Relaxed structures: Sn2TiO4

In Sn2TiO4, one Ti atom in 4 was replaced by Sc or W. All runs used one cell of 28 atoms, in which the atoms and the lattice relaxed.

Sn2TiO4 (P42/mbc), relaxed in r2SCAN+D3(BJ) (our DFT code):
{"group": "P4_2/mbc", "cell": {"a": 8.485, "c": 5.901}, "sites": [["O", "8g", 0.1639, 0.3361, 0.25], ["O", "8h", 0.0979, 0.6203, 0], ["Sn", "8h", 0.147, 0.1619, 0], ["Ti", "4d", 0, 0.5, 0.25]]}

Sn2TiO4 (P42/mbc), relaxed in optB88-vdW (SIESTA):
{"group": "P4_2/mbc", "cell": {"a": 8.626, "c": 6.027}, "sites": [["O", "8g", 0.162, 0.338, 0.25], ["O", "8h", 0.0945, 0.6207, 0], ["Sn", "8h", 0.1466, 0.1594, 0], ["Ti", "4d", 0, 0.5, 0.25]]}

Sc substituting for Ti in Sn2TiO4 (P42/mbc), 1 in 4, relaxed in r2SCAN (our DFT code):
{"group": "C222", "cell": {"a": 11.948, "b": 12.065, "c": 6.02}, "sites": [["O", "4e", 0.1634, 0, 0], ["O", "4f", 0.1644, 0, 0.5], ["O", "4g", 0, 0.333, 0], ["O", "4h", 0, 0.325, 0.5], ["O", "8l", 0.0085, 0.1076, 0.2495], ["O", "8l", 0.1129, 0.4862, 0.7648], ["Sc", "2c", 0, 0.5, 0.5], ["Sn", "8l", 0.0938, 0.2562, 0.7509], ["Sn", "8l", 0.2442, 0.0923, 0.2473], ["Ti", "2a", 0, 0, 0], ["Ti", "2b", 0, 0.5, 0], ["Ti", "2d", 0, 0, 0.5]]}

Sc substituting for Ti in Sn2TiO4 (P42/mbc), 1 in 4, relaxed in PBEsol (our DFT code):
{"group": "C222", "cell": {"a": 11.878, "b": 11.966, "c": 6.011}, "sites": [["O", "4e", 0.1636, 0, 0], ["O", "4f", 0.1646, 0, 0.5], ["O", "4g", 0, 0.3332, 0], ["O", "4h", 0, 0.3253, 0.5], ["O", "8l", 0.0102, 0.1081, 0.2495], ["O", "8l", 0.1132, 0.4842, 0.7645], ["Sc", "2c", 0, 0.5, 0.5], ["Sn", "8l", 0.0958, 0.2566, 0.7509], ["Sn", "8l", 0.2444, 0.094, 0.2474], ["Ti", "2a", 0, 0, 0], ["Ti", "2b", 0, 0.5, 0], ["Ti", "2d", 0, 0, 0.5]]}

Sc substituting for Ti in Sn2TiO4 (P42/mbc), 1 in 4, relaxed in r2SCAN+D3(BJ) (our DFT code):
{"group": "C222", "cell": {"a": 11.879, "b": 11.988, "c": 5.998}, "sites": [["O", "4e", 0.1638, 0, 0], ["O", "4f", 0.1649, 0, 0.5], ["O", "4g", 0, 0.3325, 0], ["O", "4h", 0, 0.3246, 0.5], ["O", "8l", 0.009, 0.1083, 0.2495], ["O", "8l", 0.1135, 0.4852, 0.7646], ["Sc", "2c", 0, 0.5, 0.5], ["Sn", "8l", 0.0952, 0.2563, 0.7509], ["Sn", "8l", 0.2444, 0.0936, 0.2473], ["Ti", "2a", 0, 0, 0], ["Ti", "2b", 0, 0.5, 0], ["Ti", "2d", 0, 0, 0.5]]}

W substituting for Ti in Sn2TiO4 (P42/mbc), 1 in 4, spin-polarized, relaxed in r2SCAN (our DFT code):
{"group": "C222", "cell": {"a": 12.091, "b": 12.288, "c": 5.836}, "sites": [["O", "4e", 0.1603, 0.5, 0], ["O", "4f", 0.1636, 0.5, 0.5], ["O", "4g", 0, 0.1607, 0], ["O", "4h", 0, 0.1614, 0.5], ["O", "8l", 0.0115, 0.3855, 0.7555], ["O", "8l", 0.1124, 0.0112, 0.2504], ["Sn", "8l", 0.0936, 0.24, 0.2493], ["Sn", "8l", 0.2469, 0.4053, 0.7434], ["Ti", "2a", 0, 0, 0], ["Ti", "2c", 0, 0.5, 0.5], ["Ti", "2d", 0, 0, 0.5], ["W", "2b", 0, 0.5, 0]]}

W substituting for Ti in Sn2TiO4 (P42/mbc), 1 in 4, spin-polarized, relaxed in PBEsol (our DFT code):
{"group": "C222", "cell": {"a": 11.991, "b": 12.207, "c": 5.816}, "sites": [["O", "4e", 0.1613, 0.5, 0], ["O", "4f", 0.1639, 0.5, 0.5], ["O", "4g", 0, 0.1606, 0], ["O", "4h", 0, 0.1611, 0.5], ["O", "8l", 0.0131, 0.3849, 0.7553], ["O", "8l", 0.1123, 0.0117, 0.25], ["Sn", "8l", 0.0959, 0.2404, 0.2494], ["Sn", "8l", 0.2467, 0.4023, 0.7428], ["Ti", "2a", 0, 0, 0], ["Ti", "2c", 0, 0.5, 0.5], ["Ti", "2d", 0, 0, 0.5], ["W", "2b", 0, 0.5, 0]]}

W substituting for Ti in Sn2TiO4 (P42/mbc), 1 in 4, spin-polarized, relaxed in r2SCAN+D3(BJ) (our DFT code):
{"group": "C222", "cell": {"a": 12.026, "b": 12.218, "c": 5.811}, "sites": [["O", "4e", 0.1608, 0.5, 0], ["O", "4f", 0.1641, 0.5, 0.5], ["O", "4g", 0, 0.1612, 0], ["O", "4h", 0, 0.1618, 0.5], ["O", "8l", 0.0121, 0.3848, 0.7552], ["O", "8l", 0.1131, 0.012, 0.2504], ["Sn", "8l", 0.0949, 0.2402, 0.2494], ["Sn", "8l", 0.2471, 0.4041, 0.7433], ["Ti", "2a", 0, 0, 0], ["Ti", "2c", 0, 0.5, 0.5], ["Ti", "2d", 0, 0, 0.5], ["W", "2b", 0, 0.5, 0]]}

W substituting for Ti in Sn2TiO4 (P42/mbc), 1 in 4, spin-polarized, relaxed in optB88-vdW (SIESTA):
{"group": "C222", "cell": {"a": 12.164, "b": 12.391, "c": 5.958}, "sites": [["O", "4e", 0.1605, 0.5, 0], ["O", "4f", 0.1629, 0.5, 0.5], ["O", "4g", 0, 0.1593, 0], ["O", "4h", 0, 0.1599, 0.5], ["O", "8l", 0.0146, 0.3869, 0.754], ["O", "8l", 0.1101, 0.0127, 0.2501], ["Sn", "8l", 0.0972, 0.2416, 0.2493], ["Sn", "8l", 0.2476, 0.4005, 0.7424], ["Ti", "2a", 0, 0, 0], ["Ti", "2c", 0, 0.5, 0.5], ["Ti", "2d", 0, 0, 0.5], ["W", "2b", 0, 0.5, 0]]}
